Relaxed structures: SnSSe

In SnSSe, every Sn atom was replaced by Ti or Ge. Each began in the structure of SnSSe, and the atoms and the lattice relaxed within its symmetry.

SnSSe (P3m1), relaxed in PBE+D3(BJ) (VASP):
{"group": "P3m1", "cell": {"a": 3.753, "c": 5.908}, "sites": [["S", "1a", 0, 0, 0.744], ["Se", "1c", "2/3", "1/3", 0.2643], ["Sn", "1b", "1/3", "2/3", 0.9917]]}

SnSSe (P3m1), relaxed in PBE+D3 (GPAW):
{"group": "P3m1", "cell": {"a": 3.765, "c": 6.074}, "sites": [["S", "1a", 0, 0, 0.7513], ["Se", "1c", "2/3", "1/3", 0.2567], ["Sn", "1b", "1/3", "2/3", 0.992]]}

SnSSe (P3m1), relaxed in r2SCAN+rVV10 (VASP):
{"group": "P3m1", "cell": {"a": 3.746, "c": 6.095}, "sites": [["S", "1a", 0, 0, 0.7544], ["Se", "1c", "2/3", "1/3", 0.2536], ["Sn", "1b", "1/3", "2/3", 0.992]]}

SnSSe (P3m1), relaxed in LDA (CP2K):
{"group": "P3m1", "cell": {"a": 3.722, "c": 5.76}, "sites": [["S", "1a", 0, 0, 0.7408], ["Se", "1c", "2/3", "1/3", 0.2666], ["Sn", "1b", "1/3", "2/3", 0.9926]]}

GeSSe (P3m1), relaxed in PBE+D3 (GPAW):
{"group": "P3m1", "cell": {"a": 3.525, "c": 6.027}, "sites": [["Ge", "1b", "1/3", "2/3", 0.9923], ["S", "1a", 0, 0, 0.7625], ["Se", "1c", "2/3", "1/3", 0.2452]]}

GeSSe (P3m1), relaxed in r2SCAN+rVV10 (VASP):
{"group": "P3m1", "cell": {"a": 3.506, "c": 6.014}, "sites": [["Ge", "1b", "1/3", "2/3", 0.9925], ["S", "1a", 0, 0, 0.765], ["Se", "1c", "2/3", "1/3", 0.2425]]}

GeSSe (P3m1), held on the lattice of SnSSe, relaxed in PBE+D3(BJ) (VASP):
{"group": "P3m1", "cell": {"a": 3.754, "c": 5.908}, "sites": [["Ge", "1b", "1/3", "2/3", 0.9929], ["S", "1a", 0, 0, 0.7665], ["Se", "1c", "2/3", "1/3", 0.2406]]}

GeSSe (P3m1), held on the lattice of SnSSe, relaxed in LDA (CP2K):
{"group": "P3m1", "cell": {"a": 3.722, "c": 5.76}, "sites": [["Ge", "1b", "1/3", "2/3", 0.9933], ["S", "1a", 0, 0, 0.7624], ["Se", "1c", "2/3", "1/3", 0.2443]]}
